Relaxed structures: UIrSi3

Films of UIrSi3 with (100) faces were cut to different thicknesses. Each has the bulk's composition, and bare surfaces. The in-plane lattice was held at the bulk's, and all atoms relaxed.

UIrSi3 (I4mm), spin-polarized, relaxed in PBEsol:
{"group": "I4mm", "cell": {"a": 4.122, "c": 9.697}, "sites": [["Ir", "2a", 0, 0, 0.6537], ["Si", "2a", 0, 0, 0.4146], ["Si", "4b", 0, 0.5, 0.2674], ["U", "2a", 0, 0, 0.9981]]}

UIrSi3 (I4mm), spin-polarized, relaxed in LDA:
{"group": "I4mm", "cell": {"a": 4.1, "c": 9.626}, "sites": [["Ir", "2a", 0, 0, 0.6541], ["Si", "2a", 0, 0, 0.4147], ["Si", "4b", 0, 0.5, 0.2675], ["U", "2a", 0, 0, 0.9974]]}

UIrSi3 (I4mm), spin-polarized, relaxed in r2SCAN:
{"group": "I4mm", "cell": {"a": 4.173, "c": 9.819}, "sites": [["Ir", "2a", 0, 0, 0.6534], ["Si", "2a", 0, 0, 0.4144], ["Si", "4b", 0, 0.5, 0.2668], ["U", "2a", 0, 0, 0.9999]]}

The (100) surface of UIrSi3 (I4mm), 4.1 Å film, spin-polarized, relaxed in PBEsol:
10
Lattice="4.1221 0 0 0 9.6971 0 0 0 15.061" pbc="T T F"
Si 0 2.354 6.243
Si 2.061 0.948 6.297
Si 0 6.938 6.449
Ir 2.061 8.233 6.677
U 2.061 4.79 6.966
U 0 9.638 8.095
Ir 0 3.384 8.384
Si 2.061 2.089 8.612
Si 0 5.796 8.764
Si 2.061 7.202 8.818

The (100) surface of UIrSi3 (I4mm), 4.1 Å film, spin-polarized, relaxed in LDA:
10
Lattice="4.0997 0 0 0 9.6256 0 0 0 15.061" pbc="T T F"
Si 0 2.337 6.233
Si 2.05 0.938 6.29
Si 0 6.882 6.46
Ir 2.05 8.17 6.699
U 2.05 4.763 6.982
U 0 9.576 8.079
Ir 0 3.357 8.362
Si 2.05 2.069 8.601
Si 0 5.751 8.771
Si 2.05 7.15 8.828

The (100) surface of UIrSi3 (I4mm), 4.1 Å film, spin-polarized, relaxed in r2SCAN (doubtful):
10
Lattice="4.1725 0 0 0 9.8195 0 0 0 15.061" pbc="T T F"
Si 0 2.319 6.295
Si 2.086 0.927 6.41
Si 0 7.118 6.371
Ir 2.086 8.328 6.654
U 2.086 4.864 6.795
U 0 9.773 8.266
Ir 0 3.418 8.407
Si 2.086 2.208 8.69
Si 0 5.837 8.651
Si 2.086 7.229 8.766

The (100) surface of UIrSi3 (I4mm), 6.2 Å film, spin-polarized, relaxed in PBEsol:
15
Lattice="4.1221 0 0 0 9.6971 0 0 0 17.1221" pbc="T T F"
Si 2.061 0.88 6.43
Si 0 2.294 6.378
Si 0 7.09 6.396
Ir 2.061 8.228 6.608
U 2.061 4.829 6.756
U 0 0.028 8.561
Si 2.061 2.179 8.561
Ir 0 3.32 8.561
Si 0 5.678 8.561
Si 2.061 7.088 8.561
U 2.061 4.829 10.366
Ir 2.061 8.228 10.514
Si 2.061 0.88 10.692
Si 0 2.294 10.744
Si 0 7.09 10.726

The (100) surface of UIrSi3 (I4mm), 6.2 Å film, spin-polarized, relaxed in LDA:
15
Lattice="4.0997 0 0 0 9.6256 0 0 0 17.1221" pbc="T T F"
Si 2.05 0.87 6.436
Si 0 2.274 6.39
Si 0 7.033 6.376
Ir 2.05 8.165 6.622
U 2.05 4.803 6.778
U 0 0.035 8.561
Si 2.05 2.158 8.561
Ir 0 3.295 8.561
Si 0 5.639 8.561
Si 2.05 7.04 8.561
U 2.05 4.803 10.344
Ir 2.05 8.165 10.5
Si 2.05 0.87 10.686
Si 0 2.274 10.732
Si 0 7.033 10.746

The (100) surface of UIrSi3 (I4mm), 8.2 Å film, spin-polarized, relaxed in PBEsol:
20
Lattice="4.1221 0 0 0 9.6971 0 0 0 19.1831" pbc="T T F"
Si 0 2.326 6.342
Si 2.061 0.917 6.402
Si 0 7.078 6.456
Ir 2.061 8.258 6.657
U 2.061 4.846 6.797
Si 2.061 2.209 8.545
Ir 0 3.329 8.55
U 0 9.688 8.459
Si 0 5.651 8.618
Si 2.061 7.069 8.603
Si 2.061 0.802 10.565
Si 0 2.221 10.58
Si 0 7.058 10.638
Ir 2.061 8.177 10.633
U 2.061 4.84 10.724
U 0 9.695 12.386
Ir 0 3.41 12.526
Si 2.061 2.229 12.728
Si 0 5.765 12.781
Si 2.061 7.175 12.841

The (100) surface of UIrSi3 (I4mm), 8.2 Å film, spin-polarized, relaxed in LDA:
20
Lattice="4.0997 0 0 0 9.6256 0 0 0 19.1831" pbc="T T F"
Si 0 2.313 6.347
Si 2.05 0.908 6.411
Si 0 7.02 6.453
Ir 2.05 8.195 6.686
U 2.05 4.82 6.821
U 0 9.613 8.449
Ir 0 3.305 8.542
Si 2.05 2.192 8.551
Si 0 5.613 8.631
Si 2.05 7.014 8.622
Si 2.05 0.8 10.552
Si 0 2.201 10.561
Si 0 7.005 10.632
Ir 2.05 8.118 10.641
U 2.05 4.801 10.734
U 0 0.007 12.362
Ir 0 3.382 12.497
Si 2.05 2.207 12.73
Si 0 5.721 12.772
Si 2.05 7.125 12.836

The (100) surface of UIrSi3 (I4mm), 8.2 Å film, spin-polarized, relaxed in r2SCAN:
20
Lattice="4.1725 0 0 0 9.8195 0 0 0 19.1831" pbc="T T F"
Si 2.086 0.905 6.398
Si 0 2.305 6.371
Si 0 7.23 6.37
U 2.086 4.944 6.649
Ir 2.086 8.352 6.583
Si 2.086 2.254 8.546
Si 0 5.695 8.542
Si 2.086 7.179 8.542
U 0 9.808 8.486
Ir 0 3.349 8.58
Si 2.086 0.785 10.641
Si 0 2.269 10.641
Si 0 7.163 10.637
Ir 2.086 8.259 10.603
U 2.086 4.898 10.698
U 0 0.034 12.534
Ir 0 3.442 12.6
Si 2.086 2.32 12.814
Si 0 5.814 12.785
Si 2.086 7.215 12.812
